Relaxed structures: BH3S

In BH3S, one S atom in 12 was replaced by Cl or Se. All runs used one cell of 60 atoms, in which the atoms and the lattice relaxed.

BH3S (Pmc21), relaxed in HSE06+D3 (VASP) (doubtful: two programs disagree under rVV10):
{"group": "Pmc2_1", "cell": {"a": 3.047, "b": 7.629, "c": 4.766}, "sites": [["B", "2a", 0, 0.2288, 0.5031], ["H", "2a", 0, 0.0773, 0.5704], ["H", "2a", 0, 0.3323, 0.6923], ["H", "2b", 0.5, 0.1503, 0.0974], ["S", "2b", 0.5, 0.2869, 0.2749]]}

BH3S (Pmc21), relaxed in rVV10 (our DFT code) (doubtful: two programs disagree under rVV10):
{"group": "Pmc2_1", "cell": {"a": 3.084, "b": 7.412, "c": 4.692}, "sites": [["B", "2a", 0, 0.2301, 0.5062], ["H", "2a", 0, 0.0723, 0.5662], ["H", "2a", 0, 0.3338, 0.703], ["H", "2b", 0.5, 0.1507, 0.0907], ["S", "2b", 0.5, 0.294, 0.272]]}

BH3S (Pmc21), relaxed in r2SCAN+D3(BJ) (our DFT code) (doubtful: two programs disagree under rVV10):
{"group": "Pmc2_1", "cell": {"a": 3.058, "b": 7.475, "c": 4.675}, "sites": [["B", "2a", 0, 0.2304, 0.5056], ["H", "2a", 0, 0.0751, 0.57], ["H", "2a", 0, 0.3345, 0.7], ["H", "2b", 0.5, 0.1517, 0.0903], ["S", "2b", 0.5, 0.2917, 0.2721]]}

BH3S (Pmc21), relaxed in LDA (VASP):
{"group": "Pmc2_1", "cell": {"a": 3.017, "b": 7.108, "c": 4.449}, "sites": [["B", "2a", 0, 0.2321, 0.5059], ["H", "2a", 0, 0.0685, 0.5857], ["H", "2a", 0, 0.3455, 0.7091], ["H", "2b", 0.5, 0.1385, 0.0756], ["S", "2b", 0.5, 0.2919, 0.2618]]}

Se substituting for S in BH3S (Pmc21), 1 in 12, relaxed in rVV10 (VASP):
60
Lattice="0 7.3747 -4.6557 0 -7.3957 -4.6889 -9.2979 0 0" pbc="T T T"
H -4.637 1.067 -7.445
H -1.562 1.067 -7.445
H -6.192 -0.569 -7.339
H -3.099 -0.561 -7.324
H -0.007 -0.569 -7.339
H -7.748 1.039 -7.322
B -6.194 -1.735 -7.044
B -3.099 -1.73 -7.037
B -0.005 -1.735 -7.044
S -7.748 -2.183 -5.942
S -4.648 -2.193 -5.937
S -1.55 -2.193 -5.937
S -7.748 5.217 -5.922
S -4.65 5.203 -5.923
S -1.548 5.203 -5.923
H -6.125 -4.92 -5.668
H -0.073 -4.92 -5.668
H -3.099 -4.935 -5.65
H -6.192 2.483 -5.601
H -3.099 2.474 -5.613
H -0.006 2.483 -5.601
H -7.748 -1.11 -5.109
H -4.65 -1.121 -5.102
H -1.548 -1.121 -5.102
H -7.748 6.283 -5.079
H -4.64 6.264 -5.075
H -1.559 6.264 -5.075
H -6.177 -6.861 -5.018
H -0.022 -6.861 -5.018
H -6.199 0.535 -4.99
H -3.099 0.529 -4.989
H 0 0.535 -4.99
B -6.133 -5.691 -4.748
B -3.099 -5.712 -4.733
B -0.066 -5.691 -4.748
B -6.198 1.7 -4.69
B -3.099 1.697 -4.697
B -0.001 1.7 -4.69
S -4.621 -5.242 -3.633
S -1.578 -5.242 -3.633
S -7.748 2.16 -3.587
S -4.647 2.157 -3.594
S -1.552 2.157 -3.594
Se -7.748 -5.128 -3.547
H -3.099 -2.487 -3.283
H -6.198 -2.448 -3.291
H 0 -2.448 -3.291
H -6.194 4.88 -3.268
H -3.099 4.893 -3.267
H -0.005 4.88 -3.268
H -4.643 1.09 -2.754
H -1.556 1.09 -2.754
H -3.099 -0.544 -2.657
H -7.748 1.09 -2.749
H -6.189 -0.516 -2.636
H -0.01 -0.516 -2.636
B -6.196 -1.687 -2.362
B -3.099 -1.711 -2.366
B -0.002 -1.687 -2.362
H -3.099 0.517 -0.338

Se substituting for S in BH3S (Pmc21), 1 in 12, relaxed in LDA (VASP):
60
Lattice="0 7.063 -4.4 0 -7.1531 -4.5441 -9.1009 0 0" pbc="T T T"
H -6.061 -0.56 -7.077
H -3.034 -0.556 -7.069
H -0.006 -0.56 -7.077
H -4.54 0.918 -7.071
H -1.528 0.918 -7.071
H -7.584 0.88 -6.972
B -6.063 -1.723 -6.724
B -3.034 -1.72 -6.721
B -0.004 -1.723 -6.724
S -7.584 -2.138 -5.641
S -4.549 -2.143 -5.635
S -1.518 -2.143 -5.635
S -7.584 4.976 -5.571
S -4.55 4.973 -5.564
S -1.518 4.973 -5.564
H -5.998 -4.73 -5.542
H -3.034 -4.744 -5.519
H -0.069 -4.73 -5.542
H -6.056 2.393 -5.418
H -3.034 2.383 -5.432
H -0.012 2.393 -5.418
H -4.55 -1.05 -4.811
H -1.518 -1.05 -4.811
H -7.584 -1.044 -4.816
H -6.066 0.434 -4.838
H -3.034 0.427 -4.84
H -0.002 0.434 -4.838
H -7.584 6.053 -4.727
H -4.544 6.056 -4.727
H -1.523 6.056 -4.727
B -6.007 -5.508 -4.614
B -3.034 -5.529 -4.596
B -0.06 -5.508 -4.614
B -6.064 1.602 -4.501
B -3.034 1.597 -4.51
B -0.004 1.602 -4.501
S -4.525 -5.072 -3.522
S -1.542 -5.072 -3.522
Se -7.584 -4.969 -3.447
S -7.584 2.046 -3.428
S -4.546 2.042 -3.429
S -1.522 2.042 -3.429
H -3.034 -2.465 -3.156
H -6.058 -2.432 -3.166
H -0.009 -2.432 -3.166
H -6.063 4.623 -3.083
H -3.034 4.63 -3.084
H -0.004 4.623 -3.083
H -6.062 -0.478 -2.573
H -3.034 -0.5 -2.594
H -0.006 -0.478 -2.573
H -7.584 0.97 -2.582
H -4.541 0.966 -2.583
H -1.526 0.966 -2.583
B -3.034 -1.664 -2.247
B -6.063 -1.646 -2.244
B -0.004 -1.646 -2.244
H -6.047 0.47 -0.371
H -3.034 0.454 -0.38
H -0.02 0.47 -0.371
